Crystal record: TiVSi (R3m)

The starting structure is that of Ti2C (Fd-3m), with C replaced by Si and half of the Ti replaced by V in one ordered arrangement.

Method
The geometry is from PBEsol (GPAW, 550 eV cutoff) under symmetry constraints. Values from the machine-learned potential PET-OMat-S and r2SCAN (VASP) follow a separate relaxation.

Computing times, on virtual CPUs of a shared server
Method | k-points | One run
PBEsol (GPAW) | 6×6×6 | 4.1 min on 4 CPUs
r2SCAN (VASP) | 6×6×6 | not given
PET-OMat-S | n/a | under 1 s on 1 CPU
One run is the wall time to compute the 12-atom cell from scratch, at fixed geometry with those k-points, plus any analysis of its bands, orbitals and charges, which differs between methods.

A machine-learned potential finds that this structure, once disturbed, distorts and gains at least 232 meV per atom. The density of states is a broadened average over interpolated bands, and can be 20% or more from the value at the Fermi level itself.

Structure
data_TiVSi
_symmetry_space_group_name_H-M 'R3m'
_symmetry_Int_Tables_number 160
_cell_length_a 6.879
_cell_length_b 6.879
_cell_length_c 13.434
_cell_angle_alpha 90
_cell_angle_beta 90
_cell_angle_gamma 120
loop_
_atom_site_label
_atom_site_fract_x
_atom_site_fract_y
_atom_site_fract_z
Si1 0.3337 0.1668 0.0207
Si2 0 0 0.9182
Ti1 0 0 0.1256
Ti2 0.0205 0.5102 0.1361
V1 0.2394 0.1197 0.2938
V2 0 0 0.6044

Properties
Property | PBEsol | PET-OMat-S | r2SCAN
Formation energy (eV/atom) | −0.111 | −0.089 | n/a
Volume per atom (Å³) | 15.29 | 15.73 | 15.61
Density of states within 0.4 eV of E_F (states/eV per atom) | 0.95 | n/a | 0.84

It has no band gap in PBEsol, and the states at the Fermi level are mainly V d and Ti d.

Stability
At 0 K, PET-OMat-S finds it unstable against strain.